Relaxed structures: Sc5IrNi4

Films of Sc5IrNi4 were cut with (110) or (101) faces. Each has the bulk's composition, and bare surfaces. Indices refer to the conventional cell of the ordered crystal (P4/mmm). On the cubic axes of the simpler crystal in which Ni and Ir aren't told apart, (110) is of the type {110} and (101) is of the type {510}. The in-plane lattice was held at the bulk's, and all atoms relaxed.

Sc5IrNi4 (P4/mmm), relaxed in PBEsol:
{"group": "P4/mmm", "cell": {"a": 3.128, "c": 15.78}, "sites": [["Ir", "1d", 0.5, 0.5, 0.5], ["Ni", "2h", 0.5, 0.5, 0.099], ["Ni", "2h", 0.5, 0.5, 0.2967], ["Sc", "1a", 0, 0, 0], ["Sc", "2g", 0, 0, 0.1981], ["Sc", "2g", 0, 0, 0.3965]]}

Sc5IrNi4 (P4/mmm), relaxed in r2SCAN+rVV10:
{"group": "P4/mmm", "cell": {"a": 3.147, "c": 15.795}, "sites": [["Ir", "1d", 0.5, 0.5, 0.5], ["Ni", "2h", 0.5, 0.5, 0.0992], ["Ni", "2h", 0.5, 0.5, 0.297], ["Sc", "1a", 0, 0, 0], ["Sc", "2g", 0, 0, 0.1983], ["Sc", "2g", 0, 0, 0.3966]]}

The (110) surface of Sc5IrNi4 (P4/mmm), 8.8 Å film, relaxed in r2SCAN:
40
Lattice="15.8602 0 0 0 4.464 0 0 0 19.636" pbc="T T F"
Sc 6.378 2.232 6.345
Sc 9.482 2.232 6.345
Sc 0 2.232 6.483
Sc 3.173 2.232 6.455
Sc 12.687 2.232 6.455
Ir 7.93 0 6.589
Ni 4.736 0 6.736
Ni 11.124 0 6.736
Ni 1.592 0 6.803
Ni 14.268 0 6.803
Ni 1.613 2.232 8.604
Ni 4.779 2.232 8.566
Ni 11.082 2.232 8.566
Ni 14.247 2.232 8.604
Sc 3.192 0 8.743
Sc 6.332 0 8.697
Sc 9.528 0 8.697
Sc 12.668 0 8.743
Ir 7.93 2.232 8.668
Sc 0 0 8.753
Sc 0 2.232 10.883
Sc 3.192 2.232 10.893
Sc 6.332 2.232 10.939
Sc 9.528 2.232 10.939
Sc 12.668 2.232 10.893
Ni 1.613 0 11.032
Ir 7.93 0 10.968
Ni 14.247 0 11.032
Ni 4.779 0 11.07
Ni 11.082 0 11.07
Ni 1.592 2.232 12.833
Ni 14.268 2.232 12.833
Ni 4.736 2.232 12.9
Ni 11.124 2.232 12.9
Ir 7.93 2.232 13.047
Sc 0 0 13.153
Sc 3.173 0 13.181
Sc 12.687 0 13.181
Sc 6.378 0 13.291
Sc 9.482 0 13.291

The (110) surface of Sc5IrNi4 (P4/mmm), 8.8 Å film, relaxed in PBEsol:
40
Lattice="15.7802 0 0 0 4.4239 0 0 0 19.636" pbc="T T F"
Sc 6.346 2.212 6.37
Sc 9.435 2.212 6.37
Sc 0 2.212 6.5
Sc 3.156 2.212 6.478
Sc 12.624 2.212 6.478
Ir 7.89 0 6.624
Ni 1.582 0 6.825
Ni 4.708 0 6.764
Ni 11.072 0 6.764
Ni 14.199 0 6.825
Ni 1.597 2.212 8.594
Ni 4.748 2.212 8.56
Ni 11.032 2.212 8.56
Ni 14.183 2.212 8.594
Sc 6.294 0 8.712
Sc 9.486 0 8.712
Ir 7.89 2.212 8.678
Sc 0 0 8.766
Sc 3.171 0 8.758
Sc 12.609 0 8.758
Sc 0 2.212 10.87
Sc 3.171 2.212 10.878
Sc 6.294 2.212 10.924
Sc 9.486 2.212 10.924
Sc 12.609 2.212 10.878
Ni 1.597 0 11.042
Ir 7.89 0 10.958
Ni 14.183 0 11.042
Ni 4.748 0 11.076
Ni 11.032 0 11.076
Ni 1.582 2.212 12.811
Ni 14.199 2.212 12.811
Ni 4.708 2.212 12.872
Ni 11.072 2.212 12.872
Ir 7.89 2.212 13.012
Sc 0 0 13.136
Sc 3.156 0 13.158
Sc 12.624 0 13.158
Sc 6.346 0 13.266
Sc 9.435 0 13.266

The (110) surface of Sc5IrNi4 (P4/mmm), 8.8 Å film, relaxed in r2SCAN+rVV10:
40
Lattice="15.7974 0 0 0 4.4498 0 0 0 19.636" pbc="T T F"
Sc 6.349 2.225 6.346
Sc 9.448 2.225 6.346
Sc 0 2.225 6.481
Sc 3.161 2.225 6.455
Sc 12.636 2.225 6.455
Ir 7.899 0 6.599
Ni 4.719 0 6.743
Ni 11.079 0 6.743
Ni 1.586 0 6.809
Ni 14.212 0 6.809
Ni 1.606 2.225 8.607
Ni 4.76 2.225 8.574
Ni 11.038 2.225 8.574
Ni 14.191 2.225 8.607
Sc 3.179 0 8.748
Sc 6.304 0 8.703
Sc 9.493 0 8.703
Sc 12.619 0 8.748
Ir 7.899 2.225 8.672
Sc 0 0 8.758
Sc 0 2.225 10.878
Sc 3.179 2.225 10.888
Sc 6.304 2.225 10.933
Sc 9.493 2.225 10.933
Sc 12.619 2.225 10.888
Ni 1.606 0 11.029
Ir 7.899 0 10.964
Ni 14.191 0 11.029
Ni 4.76 0 11.062
Ni 11.038 0 11.062
Ni 1.586 2.225 12.827
Ni 14.212 2.225 12.827
Ni 4.719 2.225 12.893
Ni 11.079 2.225 12.893
Ir 7.899 2.225 13.037
Sc 0 0 13.155
Sc 3.161 0 13.181
Sc 12.636 0 13.181
Sc 6.349 0 13.29
Sc 9.448 0 13.29

The (101) surface of Sc5IrNi4 (P4/mmm), 9.2 Å film, relaxed in r2SCAN:
30
Lattice="16.1712 0 0 0 3.1565 0 0 0 21.5981" pbc="T T F"
Sc 9.158 0 6.453
Ni 1.391 1.578 6.809
Sc 12.401 0 7.123
Ni 4.272 1.578 7.303
Sc 15.665 0 7.676
Ir 7.58 1.578 7.716
Ni 10.606 1.578 8.104
Sc 2.541 0 8.412
Sc 5.633 0 8.841
Ni 13.71 1.578 8.786
Sc 8.78 0 9.58
Ni 0.609 1.578 9.564
Sc 11.866 0 10.13
Ni 3.784 1.578 10.184
Sc 14.949 0 10.799
Ir 6.863 1.578 10.799
Ni 9.942 1.578 11.415
Sc 1.86 0 11.469
Sc 4.945 0 12.018
Ni 13.117 1.578 12.035
Sc 8.093 0 12.757
Ni 0.016 1.578 12.812
Sc 11.185 0 13.187
Ni 3.12 1.578 13.494
Sc 14.232 0 13.922
Ir 6.146 1.578 13.882
Ni 9.454 1.578 14.295
Sc 1.325 0 14.475
Ni 12.335 1.578 14.789
Sc 4.568 0 15.145

The (101) surface of Sc5IrNi4 (P4/mmm), 9.2 Å film, relaxed in PBEsol:
30
Lattice="16.0873 0 0 0 3.1282 0 0 0 21.5981" pbc="T T F"
Sc 9.129 0 6.491
Ni 1.375 1.564 6.845
Sc 12.341 0 7.157
Ni 4.225 1.564 7.336
Sc 15.577 0 7.696
Ir 7.548 1.564 7.744
Ni 10.555 1.564 8.149
Sc 2.518 0 8.439
Sc 5.6 0 8.848
Ni 13.633 1.564 8.819
Sc 8.737 0 9.595
Ni 0.585 1.564 9.571
Sc 11.805 0 10.138
Ni 3.765 1.564 10.19
Sc 14.871 0 10.799
Ir 6.827 1.564 10.799
Ni 9.889 1.564 11.408
Sc 1.85 0 11.46
Sc 4.918 0 12.003
Ni 13.069 1.564 12.027
Sc 8.055 0 12.75
Ni 0.022 1.564 12.779
Sc 11.137 0 13.159
Ni 3.099 1.564 13.449
Sc 14.165 0 13.902
Ir 6.106 1.564 13.854
Ni 9.429 1.564 14.262
Sc 1.314 0 14.441
Ni 12.28 1.564 14.753
Sc 4.526 0 15.107

The (101) surface of Sc5IrNi4 (P4/mmm), 9.2 Å film, relaxed in r2SCAN+rVV10:
30
Lattice="16.1077 0 0 0 3.1465 0 0 0 21.5981" pbc="T T F"
Sc 9.105 0 6.451
Ni 1.394 1.573 6.809
Sc 12.346 0 7.131
Ni 4.297 1.573 7.301
Sc 15.606 0 7.683
Ir 7.525 1.573 7.716
Ni 10.543 1.573 8.111
Sc 2.542 0 8.407
Ni 13.661 1.573 8.795
Sc 5.602 0 8.862
Sc 8.744 0 9.57
Ni 0.621 1.573 9.567
Sc 11.818 0 10.132
Ni 3.761 1.573 10.2
Sc 14.89 0 10.799
Ir 6.836 1.573 10.799
Ni 9.911 1.573 11.398
Sc 1.854 0 11.467
Sc 4.928 0 12.028
Ni 13.051 1.573 12.031
Sc 8.07 0 12.736
Ni 0.011 1.573 12.803
Sc 11.13 0 13.191
Ni 3.129 1.573 13.487
Sc 14.174 0 13.915
Ir 6.147 1.573 13.882
Ni 9.375 1.573 14.297
Sc 1.326 0 14.467
Ni 12.278 1.573 14.789
Sc 4.567 0 15.147
